Relaxed structures: MgCN2

In MgCN2, one C atom in 8 was replaced by As or Sb. All runs used one cell of 32 atoms, in which the atoms and the lattice relaxed.

As substituting for C in MgCN2 (R-3m), 1 in 8, spin-polarized, relaxed in HSE06:
32
Lattice="-6.5978 0 0 3.2989 -5.7307 -0.029 3.2989 1.9594 9.5798" pbc="T T T"
Mg -1.649 -2.9 -0.013
N -4.948 -1.074 0.847
N -1.649 -0.98 1.139
N -3.312 -3.85 1.153
N 0.013 -3.85 1.153
C 0.026 -3.782 2.376
C 3.273 -3.782 2.376
C -1.649 -0.95 2.363
As -4.948 -0.38 2.362
N 0.012 -3.756 3.599
N 3.287 -3.756 3.599
N -1.649 -0.914 3.586
N 1.649 -0.972 3.924
Mg 1.649 -4.735 4.75
Mg -0.016 -1.892 4.805
Mg 3.314 -1.892 4.805
Mg 1.649 0.973 4.914
N 1.649 -2.885 5.941
N -1.649 -2.842 5.932
N -3.242 0.048 5.954
N -0.057 0.048 5.954
C 1.649 -2.835 7.158
C 4.948 -2.846 7.152
C -0.01 0.012 7.173
C 3.309 0.012 7.173
N 4.948 -2.858 8.372
N 1.649 -2.792 8.379
N 0.041 -0.021 8.391
N 3.258 -0.021 8.391
Mg 4.948 -0.989 9.535
Mg -3.302 1.901 9.471
Mg 0.003 1.901 9.471

As substituting for C in MgCN2 (R-3m), 1 in 8, spin-polarized, relaxed in PBEsol:
32
Lattice="-6.5746 0 0 3.2873 -5.6997 -0.0751 3.2873 2.0259 9.6214" pbc="T T T"
Mg -1.644 -2.889 -0.031
N -4.931 -1.091 0.843
N -3.3 -3.851 1.121
N 0.013 -3.851 1.121
N -1.644 -0.99 1.129
As -4.931 -0.331 2.347
C 0.024 -3.746 2.354
C 3.263 -3.746 2.354
C -1.644 -0.925 2.361
N 0.009 -3.681 3.584
N 3.279 -3.681 3.584
N -1.644 -0.854 3.593
N 1.644 -0.904 3.938
Mg 1.644 -4.666 4.721
Mg -3.269 -1.835 4.8
Mg -0.018 -1.835 4.8
Mg 1.644 1.016 4.928
N -1.644 -2.792 5.918
N 1.644 -2.836 5.925
N -3.225 0.081 5.966
N -0.062 0.081 5.966
C 4.931 -2.774 7.148
C 1.644 -2.759 7.152
C -0.013 0.068 7.194
C 3.3 0.068 7.194
N 4.931 -2.763 8.378
N 1.644 -2.693 8.382
N 0.042 0.057 8.423
N 3.245 0.057 8.423
Mg 4.931 -0.918 9.547
Mg -3.291 1.96 9.517
Mg 0.004 1.96 9.517

As substituting for C in MgCN2 (R-3m), 1 in 8, spin-polarized, relaxed in r2SCAN:
32
Lattice="-6.5786 0 0 3.2893 -5.7168 -0.0315 3.2893 1.9587 9.5988" pbc="T T T"
Mg -1.645 -2.888 -0.011
N -4.934 -1.078 0.844
N -3.305 -3.836 1.15
N 0.015 -3.836 1.15
N -1.645 -0.975 1.141
C 0.028 -3.768 2.378
C 3.262 -3.768 2.378
C -1.645 -0.946 2.368
As -4.934 -0.388 2.367
N 0.011 -3.743 3.605
N 3.278 -3.743 3.605
N -1.645 -0.91 3.596
N 1.645 -0.976 3.937
Mg 1.645 -4.722 4.754
Mg -0.017 -1.889 4.817
Mg 3.307 -1.889 4.817
Mg 1.645 0.972 4.916
N -1.645 -2.836 5.94
N 1.645 -2.881 5.952
N -3.232 0.047 5.962
N -0.057 0.047 5.962
C 1.645 -2.825 7.174
C 4.934 -2.837 7.164
C -0.01 0.016 7.185
C 3.299 0.016 7.185
N 1.645 -2.778 8.399
N 4.934 -2.845 8.388
N 0.042 -0.014 8.407
N 3.248 -0.014 8.407
Mg 4.934 -0.984 9.546
Mg -3.293 1.904 9.494
Mg 0.004 1.904 9.494

Sb substituting for C in MgCN2 (R-3m), 1 in 8, spin-polarized, relaxed in HSE06:
32
Lattice="-6.6065 0.0483 -0.1605 3.3451 -5.794 -0.0001 3.5259 2.036 9.7729" pbc="T T T"
Mg -1.777 -2.928 -0.067
N -5.176 -0.968 0.626
N -3.31 -3.995 1.083
N -0.098 -3.914 1.1
N -1.871 -1.02 1.246
C 0.083 -3.795 2.302
C -1.614 -0.912 2.445
C 3.479 -4.007 2.454
Sb 2.072 -1.571 2.454
N 0.305 -3.626 3.501
N -1.421 -0.815 3.647
N 3.601 -3.867 3.664
N 1.913 -0.738 4.121
Mg 1.91 -4.662 4.814
Mg -1.419 -4.604 4.756
Mg 0.218 -1.705 4.931
Mg -3.1 -1.643 4.96
N 1.854 -2.831 6.026
N -1.456 -2.718 5.957
N -3.053 0.285 5.97
N 0.118 0.179 6.056
C 1.824 -2.778 7.247
C 5.126 -2.79 7.34
C 0.161 0.124 7.273
C 3.419 0.167 7.34
N 1.798 -2.713 8.463
N 0.192 0.071 8.493
N 3.292 0.086 8.55
N 5.094 -2.799 8.562
Mg 3.38 -3.742 9.589
Mg 4.986 -0.838 9.56
Mg 3.364 2.02 9.764

Sb substituting for C in MgCN2 (R-3m), 1 in 8, spin-polarized, relaxed in PBEsol:
32
Lattice="-6.5796 0.0438 -0.1853 3.3277 -5.7639 -0.0005 3.549 2.05 9.8089" pbc="T T T"
Mg -1.77 -2.915 -0.073
N -5.169 -0.969 0.599
N -3.327 -3.977 1.061
N -0.112 -3.904 1.098
N -1.87 -1.022 1.229
C 0.085 -3.776 2.306
C -1.593 -0.902 2.434
C 3.466 -3.972 2.462
Sb 2.077 -1.565 2.463
N 0.327 -3.594 3.511
N -1.384 -0.794 3.642
N 3.614 -3.811 3.678
N 1.93 -0.71 4.141
Mg -1.39 -4.562 4.758
Mg 1.916 -4.627 4.812
Mg 0.236 -1.687 4.931
Mg -3.066 -1.641 4.94
N -1.436 -2.696 5.949
N 1.853 -2.813 6.032
N -3.023 0.289 5.96
N 0.129 0.193 6.059
C 1.838 -2.748 7.262
C 0.19 0.143 7.286
C 5.131 -2.757 7.367
C 3.436 0.18 7.367
N 1.826 -2.671 8.49
N 0.239 0.097 8.517
N 5.11 -2.76 8.599
N 3.32 0.106 8.589
Mg 3.4 -3.705 9.618
Mg 5.012 -0.821 9.61
Mg 3.376 2.031 9.79

Sb substituting for C in MgCN2 (R-3m), 1 in 8, spin-polarized, relaxed in r2SCAN:
32
Lattice="-6.5942 0.0451 -0.1473 3.3362 -5.7789 -0.0001 3.5005 2.0214 9.7804" pbc="T T T"
Mg -1.77 -2.922 -0.056
N -5.17 -0.958 0.627
N -3.317 -3.981 1.093
N -0.099 -3.909 1.112
N -1.844 -1.015 1.235
C 0.068 -3.8 2.321
C -1.603 -0.912 2.442
C 3.46 -3.991 2.455
Sb 2.051 -1.55 2.456
N 0.277 -3.641 3.529
N 3.581 -3.85 3.67
N -1.425 -0.82 3.652
N 1.891 -0.732 4.137
Mg 1.891 -4.659 4.82
Mg -1.426 -4.591 4.783
Mg 0.205 -1.711 4.942
Mg -3.104 -1.657 4.968
N 1.84 -2.829 6.032
N -1.462 -2.715 5.973
N -3.052 0.272 5.986
N 0.108 0.179 6.067
C 1.803 -2.779 7.257
C 5.1 -2.789 7.346
C 0.146 0.117 7.287
C 3.403 0.151 7.346
N 1.769 -2.717 8.478
N 0.173 0.059 8.512
N 5.061 -2.804 8.571
N 3.27 0.066 8.559
Mg 3.358 -3.746 9.603
Mg 4.966 -0.854 9.578
Mg 3.331 2.006 9.761
